Computed properties of TiV2Nb2Cr2 (C2/m)

This crystal was built from Ti3Nb2Mo2 (C2/m) by replacing Mo by Cr, then replacing 66.7% of the Ti by V in an ordered pattern.

The geometry is from r2SCAN (our DFT code, 500 eV cutoff) under symmetry constraints. Values from the hybrid HSE06 (our DFT code), PBEsol (our DFT code) and the machine-learned potential MACE-MPA-0 follow a separate relaxation.

Computing times, on virtual CPUs of a shared AMD EPYC server
Method | k-points | One run
r2SCAN (our DFT code) | 14×14×6 | 3 min on 1 CPU
r2SCAN (GPAW) | 14×14×6 | not given
PBEsol (our DFT code) | 14×14×6 | 82 s on 1 CPU
r2SCAN (our DFT code, second run) | 14×14×6 | 1.7 min on 2 CPUs
mBEEF (VASP) | 14×14×6 | not given
HSE06 (our DFT code) | 11×11×5 | 65 s on 8 CPUs
MACE-MPA-0 | n/a | under 1 s on 1 CPU
One run is the wall time to compute the 7-atom cell from scratch, at fixed geometry with those k-points, plus any analysis of its bands, orbitals and charges, which differs between methods.

The properties listed below are for a state with no moment on Cr. HSE06 tends to make a metal's bands too wide and its moments too large, so a GGA is often nearer to measurement. The density of states is a broadened average over interpolated bands, and can be 20% or more from the value at the Fermi level itself.

Property | Method and value
Formation energy (eV/atom) | r2SCAN gives 0.127, HSE06 gives 0.329, PBEsol gives 0.049, MACE-MPA-0 gives 0.039
Volume per atom (Å³) | r2SCAN gives 14.57, HSE06 gives 14.42, PBEsol gives 14.19, MACE-MPA-0 gives 14.68
Bulk modulus (GPa) | MACE-MPA-0 gives 167
Density of states within 0.4 eV of E_F (states/eV per atom) | r2SCAN gives 1.08, HSE06 gives 0.75, PBEsol gives 1.16

It has no band gap in r2SCAN. It has none in HSE06 either.

At 0 K, PBEsol finds no imaginary vibration at the zone centre. In r2SCAN it is unstable against its elements.

The crystal is monoclinic (C2/m). Its primitive cell in fractional coordinates:
a, b, c = 5.091, 5.091, 7.064 Å; α, β, γ = 100.79°, 100.79°, 34.61°
Ti 0 0 0
V 0.413 0.413 0.2756
V 0.587 0.587 0.7244
Nb 0.1379 0.1379 0.4128
Nb 0.8621 0.8621 0.5872
Cr 0.275 0.275 0.8703
Cr 0.725 0.725 0.1297